Relaxed structures: Y6AuSe5

Films of Y6AuSe5 with (010) faces were cut to different thicknesses. Each has the bulk's composition, and bare surfaces. Indices refer to the conventional cell of the ordered crystal (C2/m). The in-plane lattice was held at the bulk's, and all atoms relaxed.

The (010) surface of Y6AuSe5 (C2/m), 6.1 Å film, relaxed in PBEsol:
12
Lattice="7.0032 -0.0001 0 -2.3396 6.6062 0 0 0 17.1121" pbc="T T F"
Se 0 0 6.451
Se 2.332 3.303 6.45
Y 4.696 1.692 6.689
Y -0.032 4.914 6.689
Se 3.502 0 8.556
Y 1.138 1.672 8.556
Au -1.17 3.303 8.556
Y 3.526 4.935 8.556
Y 4.696 1.692 10.423
Y -0.032 4.914 10.423
Se 0 0 10.662
Se 2.332 3.303 10.662

The (010) surface of Y6AuSe5 (C2/m), 12.1 Å film, relaxed in PBEsol:
24
Lattice="7.0032 -0.0001 0 -2.3396 6.6062 0 0 0 23.1842" pbc="T T F"
Se 0 0 6.426
Se 2.332 3.303 6.413
Y 4.664 1.649 6.704
Y 0 4.957 6.704
Y 1.144 1.678 8.482
Au -1.17 3.303 8.525
Y 3.52 4.928 8.482
Se 3.502 0 8.597
Se 0 0 10.521
Y 4.699 1.697 10.61
Se 2.332 3.303 10.603
Y -0.035 4.909 10.61
Se 3.502 0 12.581
Y 1.134 1.606 12.574
Y 3.529 5 12.574
Se -1.17 3.303 12.664
Se 2.332 3.303 14.587
Au 0 0 14.659
Y 4.69 1.625 14.702
Y -0.026 4.981 14.702
Y 1.17 1.654 16.48
Y 3.494 4.952 16.48
Se 3.502 0 16.771
Se -1.17 3.303 16.758

The (010) surface of Y6AuSe5 (C2/m), 18.2 Å film, relaxed in PBEsol:
36
Lattice="7.0032 -0.0001 0 -2.3396 6.6062 0 0 0 29.2563" pbc="T T F"
Se 0 0 6.42
Se 2.332 3.303 6.422
Y 4.663 1.648 6.699
Y 0 4.958 6.699
Y 1.139 1.669 8.489
Au -1.17 3.303 8.516
Y 3.524 4.938 8.489
Se 3.502 0 8.595
Se 0 0 10.545
Y 4.706 1.696 10.6
Se 2.332 3.303 10.592
Y -0.043 4.91 10.6
Se 3.502 0 12.556
Y 1.157 1.635 12.591
Se -1.17 3.303 12.644
Y 3.507 4.971 12.591
Au 0 0 14.628
Y 4.661 1.631 14.628
Se 2.332 3.303 14.628
Y 0.002 4.975 14.628
Se -1.17 3.303 16.613
Se 3.502 0 16.701
Y 1.157 1.635 16.665
Y 3.507 4.971 16.665
Se 0 0 18.711
Y 4.706 1.696 18.656
Se 2.332 3.303 18.664
Y -0.043 4.91 18.656
Se 3.502 0 20.661
Au -1.17 3.303 20.74
Y 1.139 1.669 20.767
Y 3.524 4.938 20.767
Y 4.663 1.648 22.557
Y 0 4.958 22.557
Se 0 0 22.836
Se 2.332 3.303 22.835
